Computed properties of Ti4NiAg (Cmmm)

Ti4NiAg was modelled from Zr4PdAg (Cmmm) by replacing Zr by Ti, then replacing Pd by Ni.

We optimised the atoms and lattice with plane-wave r2SCAN, keeping the symmetry. For comparison we relaxed it with the hybrid HSE06 and PBEsol.

Computing times, on virtual CPUs of a shared AMD EPYC server
Method | k-points | One run
r2SCAN | 9×9×9 | 58 s on 1 CPU
PBEsol | 9×9×9 | 42 s on 1 CPU
r2SCAN+rVV10 | 9×9×9 | 44 s on 1 CPU
HSE06 | 7×7×7 | 56 s on 4 CPUs
HISS+SOC | 7×7×7 | 1.8 min on 16 CPUs
One run is the wall time to compute the 6-atom cell from scratch, at fixed geometry with those k-points, plus any analysis of its bands, orbitals and charges, which differs between methods.

The properties listed below are for a state with no moment on Ni. HSE06 tends to make a metal's bands too wide and its moments too large, so a GGA is often nearer to measurement. The density of states is a broadened average over interpolated bands, and can be 20% or more from the value at the Fermi level itself.

Property | Method and value
Formation energy (eV/atom) | r2SCAN gives −0.101, HSE06 gives −0.089, PBEsol gives −0.130
Volume per atom (Å³) | r2SCAN gives 15.82, HSE06 gives 15.80, PBEsol gives 15.44
Bulk modulus (GPa) | HSE06 gives 137, PBEsol gives 140
Density of states at E_F (states/eV per atom) | r2SCAN gives 0.66, HSE06 gives 0.43, PBEsol gives 0.70
Shear modulus (GPa) | HSE06 gives 61, PBEsol gives 54

It has no band gap in r2SCAN, and the states at the Fermi level are mainly Ti d and Ni d. It has none in HSE06 or HISS+SOC either. The machine-learned potential SevenNet-0 disagrees on the shear modulus, giving 15 GPa. The force field EAM disagrees on the shear modulus, giving 35 GPa.

At 0 K, r2SCAN finds it unstable, with imaginary vibration at the zone centre (down to 78i cm⁻¹).

data_Ti4NiAg
_symmetry_space_group_name_H-M 'Cmmm'
_symmetry_Int_Tables_number 65
_cell_length_a 4.137
_cell_length_b 11.047
_cell_length_c 4.154
_cell_angle_alpha 90
_cell_angle_beta 90
_cell_angle_gamma 90
loop_
_atom_site_label
_atom_site_fract_x
_atom_site_fract_y
_atom_site_fract_z
Ti1 0 0.336 0
Ti2 0 0.165 0.5
Ni1 0 0 0
Ag1 0 0.5 0.5